Relaxed structures: Sb2Se2Te

In Sb2Se2Te, one Te atom in 7 was replaced by P, As or Bi. All runs used one cell of 35 atoms, in which the atoms and the lattice relaxed.

P substituting for Te in Sb2Se2Te (R3m), 1 in 7, relaxed in r2SCAN+D3(BJ) (VASP):
{"group": "R3", "cell": {"a": 10.78, "c": 29.531}, "sites": [["P", "3a", 0, 0, 0.9284], ["Sb", "3a", 0, 0, 0.543], ["Sb", "3a", 0, 0, 0.7504], ["Sb", "9b", 0.0432, 0.8086, 0.4193], ["Sb", "9b", 0.0499, 0.811, 0.209], ["Sb", "9b", 0.1434, 0.4272, 0.7507], ["Sb", "9b", 0.1561, 0.4453, 0.5471], ["Se", "3a", 0, 0, 0.1473], ["Se", "3a", 0, 0, 0.3664], ["Se", "9b", 0.0476, 0.8069, 0.813], ["Se", "9b", 0.048, 0.8122, 0.0325], ["Se", "9b", 0.1414, 0.4325, 0.3662], ["Se", "9b", 0.1463, 0.431, 0.1448], ["Te", "9b", 0.0478, 0.8076, 0.6035], ["Te", "9b", 0.1453, 0.4264, 0.9367]]}

P substituting for Te in Sb2Se2Te (R3m), 1 in 7, relaxed in PBE+D3(BJ) (VASP):
{"group": "R3", "cell": {"a": 10.766, "c": 28.664}, "sites": [["P", "3a", 0, 0, 0.3612], ["Sb", "3a", 0, 0, 0.1784], ["Sb", "3a", 0, 0, 0.9728], ["Sb", "9b", 0.0436, 0.8078, 0.8459], ["Sb", "9b", 0.0511, 0.8115, 0.6393], ["Sb", "9b", 0.1423, 0.4279, 0.1781], ["Sb", "9b", 0.1563, 0.4454, 0.9772], ["Se", "3a", 0, 0, 0.575], ["Se", "3a", 0, 0, 0.7908], ["Se", "9b", 0.047, 0.812, 0.457], ["Se", "9b", 0.048, 0.808, 0.2411], ["Se", "9b", 0.1427, 0.4299, 0.7911], ["Se", "9b", 0.143, 0.4301, 0.5738], ["Te", "9b", 0.0477, 0.808, 0.0358], ["Te", "9b", 0.1451, 0.4265, 0.369]]}

As substituting for Te in Sb2Se2Te (R3m), 1 in 7, relaxed in r2SCAN+D3(BJ) (VASP):
{"group": "R3", "cell": {"a": 10.801, "c": 29.493}, "sites": [["As", "3a", 0, 0, 0.9335], ["Sb", "3a", 0, 0, 0.5425], ["Sb", "3a", 0, 0, 0.7505], ["Sb", "9b", 0.0429, 0.8083, 0.4191], ["Sb", "9b", 0.0487, 0.8101, 0.2083], ["Sb", "9b", 0.1435, 0.4263, 0.7506], ["Sb", "9b", 0.1534, 0.442, 0.5476], ["Se", "3a", 0, 0, 0.1472], ["Se", "3a", 0, 0, 0.3664], ["Se", "9b", 0.0478, 0.8073, 0.8127], ["Se", "9b", 0.0479, 0.8117, 0.0324], ["Se", "9b", 0.1414, 0.433, 0.3662], ["Se", "9b", 0.1466, 0.4308, 0.1446], ["Te", "9b", 0.0469, 0.808, 0.6032], ["Te", "9b", 0.1452, 0.428, 0.9364]]}

As substituting for Te in Sb2Se2Te (R3m), 1 in 7, relaxed in PBE+D3(BJ) (VASP):
{"group": "R3", "cell": {"a": 10.787, "c": 28.623}, "sites": [["As", "3a", 0, 0, 0.9381], ["Sb", "3a", 0, 0, 0.5438], ["Sb", "3a", 0, 0, 0.7499], ["Sb", "9b", 0.0441, 0.808, 0.4173], ["Sb", "9b", 0.0497, 0.8106, 0.2102], ["Sb", "9b", 0.1425, 0.4274, 0.7494], ["Sb", "9b", 0.1537, 0.4422, 0.5489], ["Se", "3a", 0, 0, 0.1462], ["Se", "3a", 0, 0, 0.3623], ["Se", "9b", 0.0471, 0.8117, 0.0283], ["Se", "9b", 0.048, 0.8085, 0.8124], ["Se", "9b", 0.1426, 0.4301, 0.3625], ["Se", "9b", 0.1434, 0.4299, 0.145], ["Te", "9b", 0.0469, 0.8085, 0.607], ["Te", "9b", 0.1449, 0.428, 0.9402]]}

Bi substituting for Te in Sb2Se2Te (R3m), 1 in 7, relaxed in r2SCAN+D3(BJ) (VASP):
{"group": "R3", "cell": {"a": 10.862, "c": 29.505}, "sites": [["Bi", "3a", 0, 0, 0.089], ["Sb", "3a", 0, 0, 0.6843], ["Sb", "3a", 0, 0, 0.8933], ["Sb", "9b", 0.0436, 0.8093, 0.5621], ["Sb", "9b", 0.0456, 0.8083, 0.3495], ["Sb", "9b", 0.144, 0.4233, 0.8935], ["Sb", "9b", 0.1475, 0.4347, 0.6914], ["Se", "3a", 0, 0, 0.2901], ["Se", "3a", 0, 0, 0.5097], ["Se", "9b", 0.0477, 0.8096, 0.1755], ["Se", "9b", 0.0483, 0.8081, 0.9549], ["Se", "9b", 0.141, 0.4341, 0.5092], ["Se", "9b", 0.1479, 0.4304, 0.2868], ["Te", "9b", 0.0447, 0.8093, 0.7449], ["Te", "9b", 0.1451, 0.4321, 0.0781]]}

Bi substituting for Te in Sb2Se2Te (R3m), 1 in 7, relaxed in PBE+D3(BJ) (VASP):
{"group": "R3", "cell": {"a": 10.84, "c": 28.714}, "sites": [["Bi", "3a", 0, 0, 0.0517], ["Sb", "3a", 0, 0, 0.2504], ["Sb", "3a", 0, 0, 0.4567], ["Sb", "9b", 0.0464, 0.2324, 0.1187], ["Sb", "9b", 0.0501, 0.241, 0.9168], ["Sb", "9b", 0.1417, 0.713, 0.4574], ["Sb", "9b", 0.1439, 0.7132, 0.2491], ["Se", "3a", 0, 0, 0.6371], ["Se", "3a", 0, 0, 0.854], ["Se", "9b", 0.0446, 0.2362, 0.3039], ["Se", "9b", 0.0495, 0.2371, 0.5222], ["Se", "9b", 0.1428, 0.7144, 0.8547], ["Se", "9b", 0.1428, 0.7141, 0.6374], ["Te", "9b", 0.0464, 0.236, 0.7278], ["Te", "9b", 0.1428, 0.7125, 0.0609]]}
